Relaxed structures: TiNbW2N4

In TiNbW2N4, every Nb atom was replaced by V, Zr or Ru. Each began in the structure of TiNbW2N4, and the atoms and the lattice relaxed within its symmetry.

TiNbW2N4 (Amm2), relaxed in SG4 (VASP):
{"group": "Amm2", "cell": {"a": 2.866, "b": 5.614, "c": 9.935}, "sites": [["N", "4d", 0, 0.2472, 0.0847], ["N", "4e", 0.5, 0.2442, 0.8316], ["Nb", "2a", 0, 0, 0.417], ["Ti", "2b", 0.5, 0, 0.6679], ["W", "2a", 0, 0, 0.917], ["W", "2b", 0.5, 0, 0.1655]]}

TiNbW2N4 (Amm2), relaxed in AM05 (VASP):
{"group": "Amm2", "cell": {"a": 2.865, "b": 5.615, "c": 9.935}, "sites": [["N", "4d", 0, 0.2456, 0.0852], ["N", "4e", 0.5, 0.2421, 0.831], ["Nb", "2a", 0, 0, 0.4168], ["Ti", "2b", 0.5, 0, 0.668], ["W", "2a", 0, 0, 0.9173], ["W", "2b", 0.5, 0, 0.1655]]}

TiNbW2N4 (Amm2), relaxed in r2SCAN+SOC (our DFT code):
{"group": "Amm2", "cell": {"a": 2.88, "b": 5.644, "c": 9.989}, "sites": [["N", "4d", 0, 0.2459, 0.0847], ["N", "4e", 0.5, 0.2434, 0.8315], ["Nb", "2a", 0, 0, 0.4169], ["Ti", "2b", 0.5, 0, 0.6683], ["W", "2a", 0, 0, 0.9171], ["W", "2b", 0.5, 0, 0.1652]]}

TiNbW2N4 (Amm2), relaxed in HSE06 (our DFT code):
{"group": "Amm2", "cell": {"a": 2.866, "b": 5.607, "c": 9.948}, "sites": [["N", "4d", 0, 0.2464, 0.0847], ["N", "4e", 0.5, 0.2435, 0.8314], ["Nb", "2a", 0, 0, 0.4168], ["Ti", "2b", 0.5, 0, 0.6682], ["W", "2a", 0, 0, 0.9172], ["W", "2b", 0.5, 0, 0.1654]]}

TiVW2N4 (Amm2), relaxed in PBEsol (our DFT code):
{"group": "Amm2", "cell": {"a": 2.822, "b": 5.486, "c": 9.762}, "sites": [["N", "4d", 0, 0.2497, 0.5827], ["N", "4e", 0.5, 0.2485, 0.3342], ["Ti", "2b", 0.5, 0, 0.6651], ["V", "2a", 0, 0, 0.4161], ["W", "2a", 0, 0, 0.9165], ["W", "2b", 0.5, 0, 0.1684]]}

TiVW2N4 (Amm2), relaxed in AM05 (VASP):
{"group": "Amm2", "cell": {"a": 2.818, "b": 5.483, "c": 9.751}, "sites": [["N", "4d", 0, 0.2498, 0.5827], ["N", "4e", 0.5, 0.2485, 0.3343], ["Ti", "2b", 0.5, 0, 0.6653], ["V", "2a", 0, 0, 0.416], ["W", "2a", 0, 0, 0.9167], ["W", "2b", 0.5, 0, 0.1681]]}

TiVW2N4 (Amm2), relaxed in r2SCAN+SOC (our DFT code):
{"group": "Amm2", "cell": {"a": 2.835, "b": 5.515, "c": 9.808}, "sites": [["N", "4d", 0, 0.2493, 0.0828], ["N", "4e", 0.5, 0.2491, 0.3342], ["Ti", "2b", 0.5, 0, 0.6652], ["V", "2a", 0, 0, 0.4157], ["W", "2a", 0, 0, 0.9167], ["W", "2b", 0.5, 0, 0.1683]]}

TiVW2N4 (Amm2), relaxed in HSE06 (our DFT code):
{"group": "Amm2", "cell": {"a": 2.824, "b": 5.483, "c": 9.758}, "sites": [["N", "4d", 0, 0.2489, 0.0831], ["N", "4e", 0.5, 0.2498, 0.3342], ["Ti", "2b", 0.5, 0, 0.6648], ["V", "2a", 0, 0, 0.4153], ["W", "2a", 0, 0, 0.9168], ["W", "2b", 0.5, 0, 0.1687]]}

TiZrW2N4 (Amm2), relaxed in PBEsol (our DFT code):
{"group": "Amm2", "cell": {"a": 2.888, "b": 5.674, "c": 10.07}, "sites": [["N", "4d", 0, 0.2378, 0.0857], ["N", "4e", 0.5, 0.238, 0.8299], ["Ti", "2b", 0.5, 0, 0.6713], ["W", "2a", 0, 0, 0.9151], ["W", "2b", 0.5, 0, 0.1634], ["Zr", "2a", 0, 0, 0.419]]}

TiZrW2N4 (Amm2), relaxed in SG4 (VASP):
{"group": "Amm2", "cell": {"a": 2.888, "b": 5.677, "c": 10.068}, "sites": [["N", "4d", 0, 0.2382, 0.0857], ["N", "4e", 0.5, 0.2384, 0.8299], ["Ti", "2b", 0.5, 0, 0.6712], ["W", "2a", 0, 0, 0.9151], ["W", "2b", 0.5, 0, 0.1634], ["Zr", "2a", 0, 0, 0.419]]}

TiZrW2N4 (Amm2), relaxed in AM05 (VASP):
{"group": "Amm2", "cell": {"a": 2.882, "b": 5.667, "c": 10.053}, "sites": [["N", "4d", 0, 0.2378, 0.0856], ["N", "4e", 0.5, 0.2383, 0.83], ["Ti", "2b", 0.5, 0, 0.6714], ["W", "2a", 0, 0, 0.9153], ["W", "2b", 0.5, 0, 0.1633], ["Zr", "2a", 0, 0, 0.4188]]}

TiZrW2N4 (Amm2), relaxed in r2SCAN+SOC (our DFT code):
{"group": "Amm2", "cell": {"a": 2.901, "b": 5.713, "c": 10.126}, "sites": [["N", "4d", 0, 0.2358, 0.0853], ["N", "4e", 0.5, 0.2373, 0.8303], ["Ti", "2b", 0.5, 0, 0.6718], ["W", "2a", 0, 0, 0.9148], ["W", "2b", 0.5, 0, 0.1627], ["Zr", "2a", 0, 0, 0.4193]]}

TiZrW2N4 (Amm2), relaxed in HSE06 (our DFT code):
{"group": "Amm2", "cell": {"a": 2.886, "b": 5.686, "c": 10.082}, "sites": [["N", "4d", 0, 0.2349, 0.0851], ["N", "4e", 0.5, 0.2377, 0.8304], ["Ti", "2b", 0.5, 0, 0.6717], ["W", "2a", 0, 0, 0.9146], ["W", "2b", 0.5, 0, 0.1628], ["Zr", "2a", 0, 0, 0.4199]]}

TiRuW2N4 (Amm2), relaxed in PBEsol (our DFT code):
{"group": "Amm2", "cell": {"a": 2.839, "b": 5.625, "c": 9.911}, "sites": [["N", "4d", 0, 0.2341, 0.0926], ["N", "4e", 0.5, 0.2253, 0.8309], ["Ru", "2a", 0, 0, 0.3971], ["Ti", "2b", 0.5, 0, 0.6627], ["W", "2a", 0, 0, 0.9181], ["W", "2b", 0.5, 0, 0.175]]}

TiRuW2N4 (Amm2), relaxed in AM05 (VASP):
{"group": "Amm2", "cell": {"a": 2.833, "b": 5.617, "c": 9.889}, "sites": [["N", "4d", 0, 0.2346, 0.0922], ["N", "4e", 0.5, 0.2264, 0.8311], ["Ru", "2a", 0, 0, 0.3969], ["Ti", "2b", 0.5, 0, 0.6629], ["W", "2a", 0, 0, 0.9184], ["W", "2b", 0.5, 0, 0.1751]]}

TiRuW2N4 (Amm2), relaxed in r2SCAN+SOC (our DFT code):
{"group": "Amm2", "cell": {"a": 2.85, "b": 5.655, "c": 10.025}, "sites": [["N", "4d", 0, 0.2332, 0.0937], ["N", "4e", 0.5, 0.225, 0.8321], ["Ru", "2a", 0, 0, 0.39], ["Ti", "2b", 0.5, 0, 0.6652], ["W", "2a", 0, 0, 0.9192], ["W", "2b", 0.5, 0, 0.1742]]}

TiRuW2N4 (Amm2), relaxed in HSE06 (our DFT code):
{"group": "Amm2", "cell": {"a": 2.853, "b": 5.603, "c": 10.002}, "sites": [["N", "4d", 0, 0.2341, 0.0947], ["N", "4e", 0.5, 0.228, 0.8326], ["Ru", "2a", 0, 0, 0.3855], ["Ti", "2b", 0.5, 0, 0.6668], ["W", "2a", 0, 0, 0.9192], ["W", "2b", 0.5, 0, 0.1738]]}

TiZrW2N4 (Amm2), held on the lattice of TiNbW2N4, relaxed in r2SCAN (our DFT code):
{"group": "Amm2", "cell": {"a": 2.881, "b": 5.643, "c": 9.99}, "sites": [["N", "4d", 0, 0.2377, 0.0859], ["N", "4e", 0.5, 0.2382, 0.8299], ["Ti", "2b", 0.5, 0, 0.6711], ["W", "2a", 0, 0, 0.9149], ["W", "2b", 0.5, 0, 0.1633], ["Zr", "2a", 0, 0, 0.4192]]}

TiZrW2N4 (Amm2), held on the lattice of TiNbW2N4, relaxed in PBEsol (our DFT code):
{"group": "Amm2", "cell": {"a": 2.867, "b": 5.611, "c": 9.939}, "sites": [["N", "4d", 0, 0.2394, 0.0862], ["N", "4e", 0.5, 0.2386, 0.8296], ["Ti", "2b", 0.5, 0, 0.6707], ["W", "2a", 0, 0, 0.9151], ["W", "2b", 0.5, 0, 0.1638], ["Zr", "2a", 0, 0, 0.4189]]}

TiZrW2N4 (Amm2), held on the lattice of TiNbW2N4, relaxed in AM05 (VASP):
{"group": "Amm2", "cell": {"a": 2.865, "b": 5.615, "c": 9.935}, "sites": [["N", "4d", 0, 0.2393, 0.086], ["N", "4e", 0.5, 0.2389, 0.8297], ["Ti", "2b", 0.5, 0, 0.6708], ["W", "2a", 0, 0, 0.9154], ["W", "2b", 0.5, 0, 0.1637], ["Zr", "2a", 0, 0, 0.4187]]}

TiZrW2N4 (Amm2), held on the lattice of TiNbW2N4, relaxed in r2SCAN+SOC (our DFT code):
{"group": "Amm2", "cell": {"a": 2.88, "b": 5.644, "c": 9.989}, "sites": [["N", "4d", 0, 0.2377, 0.0858], ["N", "4e", 0.5, 0.2381, 0.8299], ["Ti", "2b", 0.5, 0, 0.6711], ["W", "2a", 0, 0, 0.9149], ["W", "2b", 0.5, 0, 0.1633], ["Zr", "2a", 0, 0, 0.4192]]}

TiZrW2N4 (Amm2), held on the lattice of TiNbW2N4, relaxed in HSE06 (our DFT code):
{"group": "Amm2", "cell": {"a": 2.867, "b": 5.607, "c": 9.948}, "sites": [["N", "4d", 0, 0.237, 0.0857], ["N", "4e", 0.5, 0.2386, 0.8299], ["Ti", "2b", 0.5, 0, 0.671], ["W", "2a", 0, 0, 0.9146], ["W", "2b", 0.5, 0, 0.1634], ["Zr", "2a", 0, 0, 0.4197]]}
